Relaxed structures: RbLiZnO2

Films of RbLiZnO2 were cut with (100) or (110) faces. Each has the bulk's composition, and bare surfaces. Indices refer to the conventional cell of the ordered crystal (C2/m). The in-plane lattice was held at the bulk's, and all atoms relaxed.

RbLiZnO2 (C2/m), relaxed in r2SCAN+D3(BJ):
{"group": "C2/m", "cell": {"a": 10.776, "b": 3.36, "c": 8.339, "beta": 117.77}, "sites": [["Li", "4i", 0.1608, 0, 0.449], ["O", "4i", 0.0288, 0, 0.7916], ["O", "4i", 0.1586, 0.5, 0.5565], ["Rb", "4i", 0.1668, 0.5, 0.1307], ["Zn", "4i", 0.0378, 0.5, 0.6747]]}

The (100) surface of RbLiZnO2 (C2/m), 14.3 Å film, relaxed in HSE06:
30
Lattice="8.4516 0 0 0 3.3895 0 0 0 25.7517" pbc="T T F"
Li 6.472 1.695 6.215
O 6.594 0 6.551
Rb 2.92 0 6.652
Zn 8.236 0 7.647
O 0.81 1.695 7.767
Zn 5.584 0 8.333
O 4.499 1.695 8.387
O 7.213 0 9.509
Li 8.09 1.695 9.57
Rb 2.361 0 9.791
Rb 5.436 1.695 11.232
Li 8.137 0 11.278
O 0.597 1.695 11.35
O 3.188 0 12.647
Zn 2.177 1.695 12.565
O 7.058 0 13.105
Zn 8.07 1.695 13.186
O 1.198 1.695 14.402
Li 2.11 0 14.474
Rb 4.81 1.695 14.52
Rb 7.885 0 15.961
O 3.033 0 16.242
Li 2.156 1.695 16.182
Zn 4.662 0 17.418
O 5.747 1.695 17.365
O 0.984 1.695 17.985
Zn 2.01 0 18.105
Rb 7.326 0 19.099
O 3.652 0 19.201
Li 3.774 1.695 19.537

The (100) surface of RbLiZnO2 (C2/m), 14.3 Å film, relaxed in PBEsol:
30
Lattice="8.3577 0 0 0 3.3718 0 0 0 25.7517" pbc="T T F"
Li 6.357 1.686 6.249
O 6.499 0 6.594
Rb 2.867 0 6.697
Zn 8.134 0 7.675
O 0.808 1.686 7.809
Zn 5.495 0 8.375
O 4.407 1.686 8.409
O 7.106 0 9.548
Li 7.994 1.686 9.581
Rb 2.333 0 9.808
Rb 5.355 1.686 11.244
Li 8.027 0 11.305
O 0.589 1.686 11.35
O 3.181 0 12.641
Zn 2.161 1.686 12.552
O 6.951 0 13.111
Zn 7.972 1.686 13.2
Li 2.106 0 14.446
O 1.186 1.686 14.401
Rb 4.777 1.686 14.507
Rb 7.799 0 15.944
O 3.027 0 16.204
Li 2.138 1.686 16.171
O 5.726 1.686 17.343
Zn 4.637 0 17.377
O 0.967 1.686 17.943
Zn 1.999 0 18.076
Rb 7.266 0 19.055
O 3.634 0 19.158
Li 3.776 1.686 19.502

The (100) surface of RbLiZnO2 (C2/m), 14.3 Å film, relaxed in r2SCAN:
30
Lattice="8.4007 0 0 0 3.3796 0 0 0 25.7517" pbc="T T F"
Li 6.421 1.69 6.217
O 6.542 0 6.575
Rb 2.898 0 6.655
Zn 8.181 0 7.665
O 0.805 1.69 7.791
Zn 5.538 0 8.357
O 4.456 1.69 8.397
O 7.159 0 9.527
Li 8.043 1.69 9.579
Rb 2.357 0 9.79
Rb 5.382 1.69 11.241
Li 8.074 0 11.293
O 0.589 1.69 11.353
O 3.181 0 12.645
Zn 2.166 1.69 12.556
O 7.003 0 13.106
Zn 8.018 1.69 13.195
O 1.195 1.69 14.399
Li 2.111 0 14.459
Rb 4.803 1.69 14.511
Rb 7.828 0 15.961
O 3.026 0 16.225
Li 2.142 1.69 16.173
Zn 4.646 0 17.395
O 5.728 1.69 17.355
O 0.979 1.69 17.961
Zn 2.004 0 18.087
Rb 7.287 0 19.096
O 3.643 0 19.177
Li 3.763 1.69 19.534

The (100) surface of RbLiZnO2 (C2/m), 14.3 Å film, relaxed in r2SCAN+D3(BJ):
30
Lattice="8.3376 0 0 0 3.3604 0 0 0 25.7517" pbc="T T F"
Li 6.398 1.68 6.213
O 6.478 0 6.594
Rb 2.885 0 6.671
Zn 8.117 0 7.687
O 0.807 1.68 7.803
Zn 5.488 0 8.383
O 4.406 1.68 8.435
O 7.106 0 9.544
Li 7.988 1.68 9.6
Rb 2.346 0 9.8
Li 8.006 0 11.301
Rb 5.33 1.68 11.253
O 0.583 1.68 11.358
O 3.174 0 12.646
Zn 2.156 1.68 12.554
O 6.934 0 13.106
Zn 7.952 1.68 13.197
O 1.187 1.68 14.394
Li 2.102 0 14.451
Rb 4.778 1.68 14.498
Rb 7.763 0 15.952
O 3.002 0 16.208
Li 2.12 1.68 16.152
O 5.702 1.68 17.316
Zn 4.62 0 17.368
O 0.964 1.68 17.949
Zn 1.991 0 18.065
Rb 7.223 0 19.081
O 3.63 0 19.158
Li 3.71 1.68 19.539

The (110) surface of RbLiZnO2 (C2/m), 12.7 Å film, relaxed in HSE06:
40
Lattice="5.6957 -0.0021 0 -1.9451 7.5759 0 0 0 25.4742" pbc="T T F"
Rb -1.657 7.517 6.367
O 0.754 2.676 6.537
Zn 2.275 3.462 6.84
Li 4.865 2.952 7.344
O 3.634 4.4 7.498
O 1.955 0.278 8.308
Li 0.966 1.89 8.455
Rb 0.504 5.327 8.499
O 4.768 2.058 9.002
Zn 3.145 1.074 9.533
Zn 3.59 3.694 9.49
O 1.866 2.939 9.857
Li 0.042 2.84 10.502
Rb -1.625 7.347 10.451
O -1.053 4.596 10.834
O 3.118 0.412 11.398
Li 2.045 2.15 11.664
Rb 1.613 5.202 11.778
O 0.15 2.104 12.285
Zn 4.618 3.802 12.65
Zn 4.172 1.232 12.825
O 2.945 2.932 13.19
Rb -0.464 7.41 13.696
Li 1.05 2.885 13.81
O -0.023 4.624 14.076
O 4.148 0.44 14.64
Li 3.053 2.196 14.972
Rb 2.775 5.265 15.023
O 1.228 2.097 15.617
Zn -0.05 3.962 15.941
Zn 5.2 1.34 15.985
O 4.023 2.976 16.472
Li 2.128 3.146 17.019
Rb 0.646 7.285 16.975
O 1.14 4.758 17.166
O 5.157 0.633 17.976
Li 3.926 2.082 18.13
Zn 0.82 1.574 18.634
O 2.341 2.36 18.937
Rb 2.807 5.095 19.107

The (110) surface of RbLiZnO2 (C2/m), 12.7 Å film, relaxed in PBEsol:
40
Lattice="5.668 0.0001 0 -1.9329 7.4765 0 0 0 25.4742" pbc="T T F"
Rb 0.178 0.082 6.45
O 0.762 2.855 6.585
Zn 2.263 3.652 6.926
Li 4.825 3.122 7.358
O 3.614 4.589 7.599
O 1.929 0.415 8.279
Li 0.971 2.034 8.45
Rb 0.521 5.405 8.643
O 4.744 2.165 8.995
Zn 3.131 1.172 9.498
Zn 3.565 3.784 9.55
O 1.842 3.041 9.898
Rb -1.653 7.332 10.388
Li 0.027 2.901 10.53
O -1.041 4.635 10.921
O 3.093 0.433 11.332
Li 2.043 2.157 11.651
Rb 1.643 5.184 11.88
O 0.155 2.078 12.268
Zn 4.596 3.771 12.696
Zn 4.153 1.2 12.779
O 2.927 2.893 13.206
Rb -0.494 7.264 13.595
Li 1.039 2.815 13.824
O -0.012 4.538 14.142
O 4.122 0.337 14.554
Li 3.055 2.07 14.945
Rb 2.802 5.116 15.087
O 1.24 1.93 15.576
Zn 5.185 1.188 15.924
Zn -0.049 3.8 15.976
O 4.005 2.806 16.479
Rb 0.627 7.043 16.831
Li 2.11 2.938 17.024
O 1.153 4.556 17.195
O 5.135 0.382 17.875
Li 3.925 1.849 18.116
Zn 0.819 1.319 18.548
O 2.319 2.116 18.89
Rb 2.903 4.889 19.024

The (110) surface of RbLiZnO2 (C2/m), 12.7 Å film, relaxed in r2SCAN:
40
Lattice="5.6787 -0.0069 0 -1.9458 7.5328 0 0 0 25.4742" pbc="T T F"
Rb 0.117 0.087 6.445
O 0.756 2.895 6.587
Zn 2.27 3.673 6.917
Li 4.836 3.148 7.366
O 3.616 4.607 7.608
O 1.944 0.439 8.251
Li 0.968 2.049 8.436
Rb 0.536 5.462 8.632
O 4.753 2.188 8.997
Zn 3.13 1.193 9.491
Zn 3.58 3.803 9.556
O 1.858 3.043 9.893
Rb -1.673 7.383 10.367
Li 0.041 2.921 10.524
O -1.043 4.661 10.929
O 3.096 0.449 11.322
Li 2.035 2.171 11.653
Rb 1.654 5.229 11.888
O 0.146 2.103 12.269
Zn 4.609 3.783 12.7
Zn 4.151 1.213 12.774
O 2.935 2.9 13.206
Rb -0.519 7.307 13.586
Li 1.046 2.833 13.821
O -0.015 4.555 14.152
O 4.124 0.342 14.546
Li 3.04 2.082 14.95
Rb 2.808 5.154 15.107
O 1.223 1.961 15.581
Zn 5.18 1.193 15.918
Zn -0.048 3.811 15.983
O 4.007 2.809 16.477
Rb 0.599 7.074 16.842
Li 2.113 2.954 17.038
O 1.137 4.564 17.224
O 5.144 0.389 17.866
Li 3.924 1.848 18.109
Zn 0.811 1.331 18.557
O 2.325 2.108 18.887
Rb 2.964 4.917 19.029

The (110) surface of RbLiZnO2 (C2/m), 12.7 Å film, relaxed in r2SCAN+D3(BJ):
40
Lattice="5.6442 -0.0041 0 -1.9302 7.4687 0 0 0 25.4742" pbc="T T F"
Rb 0.048 0.369 6.463
O 0.771 3.246 6.663
Zn 2.271 4.02 7.043
Li -0.815 3.501 7.455
O 3.6 4.933 7.799
O 1.932 0.687 8.182
Li 0.969 2.295 8.434
Rb 0.624 5.721 8.895
O 4.737 2.427 9.022
Zn 3.098 1.422 9.445
Zn 3.587 4.006 9.675
O 1.872 3.201 9.962
Rb -1.742 7.459 10.223
Li 0.067 3.061 10.571
O -1.027 4.799 11.101
O 3.068 0.498 11.201
Li 2.015 2.206 11.647
Rb 1.736 5.277 12.089
O 0.14 2.115 12.246
Zn 4.105 1.197 12.694
Zn 4.605 3.762 12.78
O 2.925 2.848 13.228
Rb -0.601 7.154 13.385
Li 1.05 2.757 13.827
O -0.003 4.465 14.273
O 4.092 0.165 14.373
Li 2.998 1.902 14.903
Rb 2.877 4.972 15.251
O 1.193 1.762 15.512
Zn 5.122 0.953 15.8
Zn -0.033 3.541 16.029
O 3.972 2.532 16.452
Rb 0.511 6.711 16.579
Li 2.096 2.668 17.04
O 1.133 4.276 17.292
O 5.109 0.026 17.675
Li 3.88 1.462 18.019
Zn 0.794 0.943 18.431
O 2.294 1.717 18.811
Rb 3.016 4.594 19.011
